Tetragonal CaZnN from first principles

This crystal was derived from CaNiN (P42/mmc) by replacing Ni by Zn.

How was it computed?
The geometry is from r2SCAN (our DFT code, 500 eV cutoff) under symmetry constraints. Values from the hybrid HSE06 (our DFT code) follow a separate relaxation.

Computing times, on virtual CPUs of a shared Intel Xeon server
Method | k-points | One run
r2SCAN (our DFT code) | 11×11×6 | 63 s on 1 CPU
HSE06 (our DFT code) | 9×9×5 | 49 s on 4 CPUs
One run is the wall time to compute the 6-atom cell from scratch, at fixed geometry with those k-points, plus any analysis of its bands, orbitals and charges, which differs between methods.

The plasma energy is the unscreened one, from the bands' slopes on the Fermi surface, which was sampled on a fine grid of its own, and not on the k-mesh. It is not the plasmon's energy, which is shifted by transitions between bands. Among metals that have been measured, Drude fits to optical data mostly come within 10% of such values for simple and noble metals. They are up to about 40% lower for transition metals and their compounds, and lower still for strongly correlated ones. The mean over directions is a root mean square, and can be far from the value in any one direction: here the values in the basal plane and along c differ by a factor of up to 2.1. The product ρλ of resistivity and mean free path follows from the Fermi surface alone, which was sampled on a fine grid of its own, and not on the k-mesh. It assumes one mean free path λ for all electrons, and gives neither ρ nor λ by itself. The smaller it is, the less resistivity a thin film's or wire's surfaces add. As a guide to real films it is rough: among metals that have been measured, fits to resistivity against thickness match it for some, and are larger for most, at times tenfold. The mean over directions is a harmonic one, and can be far from the value in any one direction: here the values in the basal plane and along c differ by a factor of up to 4.8. HSE06 tends to make a metal's bands too wide and its moments too large, so a GGA is often nearer to measurement.

Where are the atoms?
The crystal is tetragonal (P42/mmc). Its primitive cell in POSCAR format:
CaZnN
1.0
3.8166 0 0
0 3.8166 0
0 0 6.7135
N Ca Zn
2 2 2
Direct
0 0.5 0
0.5 0 0.5
0 0 0.25
0 0 0.75
0.5 0.5 0
0.5 0.5 0.5

What does the calculation predict?
Property | r2SCAN | HSE06
Formation energy (eV/atom) | −0.470 | −0.290
Volume per atom (Å³) | 16.30 | 16.64
Drude plasma energy (mean over directions), in eV | 5.19 | n/a
Resistivity times mean free path, ρλ (mean over directions), in 10⁻¹⁶ Ω m² | 12.4 | n/a

It has no band gap in r2SCAN. It has none in HSE06 either.

What is known of its stability?
At 0 K, PBEsol in our DFT code finds an imaginary vibration in a supercell of 192 atoms, which may only come from too few k-points, though PBEsol in the program VASP finds no imaginary vibration at the zone centre.